Relaxed structures: GdCl3

The amount of Sr in GdCl3 was varied, by putting it in place of one Gd atom in cells of 24 and 16 atoms. In each cell the atoms and the lattice relaxed.

Sr substituting for Gd in GdCl3 (P63/m), 16.7% Sr, spin-polarized, relaxed in PBE (VASP):
{"group": "R3", "cell": {"a": 13.362, "c": 12.189}, "sites": [["Cl", "9b", 0.0706, 0.9024, 0.7507], ["Cl", "9b", 0.0732, 0.8986, 0.0674], ["Cl", "9b", 0.0757, 0.9038, 0.432], ["Cl", "9b", 0.1639, 0.3978, 0.5831], ["Cl", "9b", 0.1674, 0.4033, 0.9111], ["Cl", "9b", 0.1681, 0.3945, 0.2556], ["Gd", "3a", 0, 0, 0.5877], ["Gd", "3a", 0, 0, 0.9141], ["Gd", "9b", 0.0084, 0.3367, 0.0835], ["Sr", "3a", 0, 0, 0.2481]]}
